Relaxed structures: BaLaNO

Biaxial strain was applied to BaLaNO in the (0001) plane. Positive strain is tensile. The atoms and the rest of the lattice relaxed, so that the only stress is the imposed one.

BaLaNO (R3m), -0.8% biaxial strain in the (0001) plane, relaxed in HSE06 (VASP):
{"group": "R3m", "cell": {"a": 3.761, "c": 19.108}, "sites": [["Ba", "3a", 0, 0, 0.9996], ["La", "3a", 0, 0, 0.502], ["N", "3a", 0, 0, 0.2314], ["O", "3a", 0, 0, 0.7525]]}

BaLaNO (R3m), -0.8% biaxial strain in the (0001) plane, relaxed in PBEsol (VASP):
{"group": "R3m", "cell": {"a": 3.743, "c": 18.961}, "sites": [["Ba", "3a", 0, 0, 0.0002], ["La", "3a", 0, 0, 0.5018], ["N", "3a", 0, 0, 0.2311], ["O", "3a", 0, 0, 0.7524]]}

BaLaNO (R3m), -0.8% biaxial strain in the (0001) plane, relaxed in r2SCAN (VASP):
{"group": "R3m", "cell": {"a": 3.774, "c": 19.161}, "sites": [["Ba", "3a", 0, 0, 0.0003], ["La", "3a", 0, 0, 0.4982], ["N", "3a", 0, 0, 0.7687], ["O", "3a", 0, 0, 0.2474]]}

BaLaNO (R3m), -1.6% biaxial strain in the (0001) plane, relaxed in HSE06 (VASP):
{"group": "R3m", "cell": {"a": 3.731, "c": 19.232}, "sites": [["Ba", "3a", 0, 0, 0.999], ["La", "3a", 0, 0, 0.5018], ["N", "3a", 0, 0, 0.2318], ["O", "3a", 0, 0, 0.7528]]}

BaLaNO (R3m), -1.6% biaxial strain in the (0001) plane, relaxed in PBEsol (VASP):
{"group": "R3m", "cell": {"a": 3.712, "c": 19.077}, "sites": [["Ba", "3a", 0, 0, 0.0002], ["La", "3a", 0, 0, 0.4984], ["N", "3a", 0, 0, 0.7684], ["O", "3a", 0, 0, 0.2474]]}

BaLaNO (R3m), -1.6% biaxial strain in the (0001) plane, relaxed in r2SCAN (VASP):
{"group": "R3m", "cell": {"a": 3.744, "c": 19.271}, "sites": [["Ba", "3a", 0, 0, 0.9993], ["La", "3a", 0, 0, 0.5016], ["N", "3a", 0, 0, 0.2317], ["O", "3a", 0, 0, 0.7529]]}

BaLaNO (R3m), -2.4% biaxial strain in the (0001) plane, relaxed in HSE06 (VASP):
{"group": "R3m", "cell": {"a": 3.701, "c": 19.332}, "sites": [["Ba", "3a", 0, 0, 0.9986], ["La", "3a", 0, 0, 0.5016], ["N", "3a", 0, 0, 0.2322], ["O", "3a", 0, 0, 0.7531]]}

BaLaNO (R3m), -2.4% biaxial strain in the (0001) plane, relaxed in PBEsol (VASP):
{"group": "R3m", "cell": {"a": 3.682, "c": 19.193}, "sites": [["Ba", "3a", 0, 0, 0.0007], ["La", "3a", 0, 0, 0.4985], ["N", "3a", 0, 0, 0.768], ["O", "3a", 0, 0, 0.2473]]}

BaLaNO (R3m), -2.4% biaxial strain in the (0001) plane, relaxed in r2SCAN (VASP):
{"group": "R3m", "cell": {"a": 3.714, "c": 19.38}, "sites": [["Ba", "3a", 0, 0, 0.0012], ["La", "3a", 0, 0, 0.4985], ["N", "3a", 0, 0, 0.7679], ["O", "3a", 0, 0, 0.2469]]}

BaLaNO (R3m), -2.4% biaxial strain in the (0001) plane, other dimensions held, relaxed in HSE06 (VASP):
{"group": "R3m", "cell": {"a": 3.701, "c": 19.011}, "sites": [["Ba", "3a", 0, 0, 0.9987], ["La", "3a", 0, 0, 0.5012], ["N", "3a", 0, 0, 0.2323], ["O", "3a", 0, 0, 0.7532]]}

BaLaNO (R3m), -2.4% biaxial strain in the (0001) plane, other dimensions held, relaxed in PBEsol (VASP):
{"group": "R3m", "cell": {"a": 3.682, "c": 18.844}, "sites": [["Ba", "3a", 0, 0, 0.0006], ["La", "3a", 0, 0, 0.4989], ["N", "3a", 0, 0, 0.768], ["O", "3a", 0, 0, 0.247]]}

BaLaNO (R3m), -2.4% biaxial strain in the (0001) plane, other dimensions held, relaxed in r2SCAN (VASP):
{"group": "R3m", "cell": {"a": 3.714, "c": 19.052}, "sites": [["Ba", "3a", 0, 0, 0.0012], ["La", "3a", 0, 0, 0.4989], ["N", "3a", 0, 0, 0.7677], ["O", "3a", 0, 0, 0.2467]]}
